Relaxed structures: AgInAsI

Biaxial strain was applied to AgInAsI in the (11-20) plane. Positive strain is tensile. Indices refer to the conventional cell of the ordered crystal (R3m). The atoms and the rest of the lattice relaxed, so that the only stress is the imposed one.

AgInAsI (R3m), -1.5% biaxial strain in the (11-20) plane, relaxed in LDA (VASP):
{"group": "Cm", "cell": {"a": 7.356, "b": 4.375, "c": 7.686, "beta": 108.6}, "sites": [["Ag", "2a", 0.0147, 0.5, 0.5366], ["As", "2a", 0.1234, 0.5, 0.8751], ["I", "2a", 0.1197, 0, 0.3686], ["In", "2a", 0.4921, 0.5, 0.9698]]}

AgInAsI (R3m), -3% biaxial strain in the (11-20) plane, relaxed in LDA (VASP):
{"group": "Cm", "cell": {"a": 7.244, "b": 4.442, "c": 7.569, "beta": 108.6}, "sites": [["Ag", "2a", 0.0189, 0.5, 0.5344], ["As", "2a", 0.1206, 0.5, 0.8769], ["I", "2a", 0.1183, 0, 0.3702], ["In", "2a", 0.4922, 0.5, 0.9685]]}

AgInAsI (R3m), -4.5% biaxial strain in the (11-20) plane, relaxed in LDA (VASP):
{"group": "Cm", "cell": {"a": 7.132, "b": 4.513, "c": 7.452, "beta": 108.6}, "sites": [["Ag", "2a", 0.0284, 0.5, 0.5326], ["As", "2a", 0.1131, 0.5, 0.8787], ["I", "2a", 0.1205, 0, 0.3721], ["In", "2a", 0.4879, 0.5, 0.9666]]}

AgInAsI (R3m), -4.5% biaxial strain in the (11-20) plane, other dimensions held, relaxed in LDA (VASP):
{"group": "Cm", "cell": {"a": 7.132, "b": 4.312, "c": 7.452, "beta": 108.6}, "sites": [["Ag", "2a", 0.0135, 0.5, 0.5344], ["As", "2a", 0.1253, 0.5, 0.8776], ["I", "2a", 0.1151, 0, 0.3682], ["In", "2a", 0.4962, 0.5, 0.9698]]}
